Computed properties of TiMoNi2Si4 (P2/m)

TiMoNi2Si4 was derived from TiWNi2Si4 (Pm; itself made from TiSi by substitution) by replacing W by Mo.

PBE: plane-wave DFT, gave the structure
MACE-MPA-0: machine-learned potential, relaxed for itself

Computing times, on virtual CPUs of a shared Intel Xeon (Granite Rapids) server
Method | k-points | One run
PBE | 9×12×6 | 2.3 min on 2 CPUs
r2SCAN | 9×12×6 | 2.9 min on 1 CPU
MACE-MPA-0 | n/a | under 1 s on 1 CPU
One run is the wall time to compute the 8-atom cell from scratch, at fixed geometry with those k-points, plus any analysis of its bands, orbitals and charges, which differs between methods.

A machine-learned potential finds that this structure, once disturbed, distorts and gains at least 41 meV per atom. The density of states is a broadened average over interpolated bands, and can be 20% or more from the value at the Fermi level itself. The properties listed below are for a state with no moment on Ni.

Property | PBE | MACE-MPA-0
Formation energy (eV/atom) | −0.404 | −0.420
Volume per atom (Å³) | 13.39 | 13.22
Bulk modulus (GPa) | n/a | 179
Density of states at E_F (states/eV per atom) | 0.50 | n/a

It has no band gap in PBE, and the states at the Fermi level are mainly Ti d, Mo d and Ni d.

At 0 K, MACE-MPA-0 finds it unstable, with imaginary vibration in a supercell of 64 atoms (down to 36i cm⁻¹).

The crystal is monoclinic (P2/m). Its primitive cell in extended XYZ format, in Å:
8
Lattice="4.5323 0 0.0141 0 3.4051 0 0.0176 0 6.9399" pbc="T T T"
Si 4.084 1.703 3.493
Si 1.474 0 3.507
Si 0.819 0 6.91
Si 2.741 1.703 6.938
Ti 3.404 0 1.746
Ni 1.146 1.703 5.208
Ni 1.137 1.703 1.739
Mo 3.412 0 5.216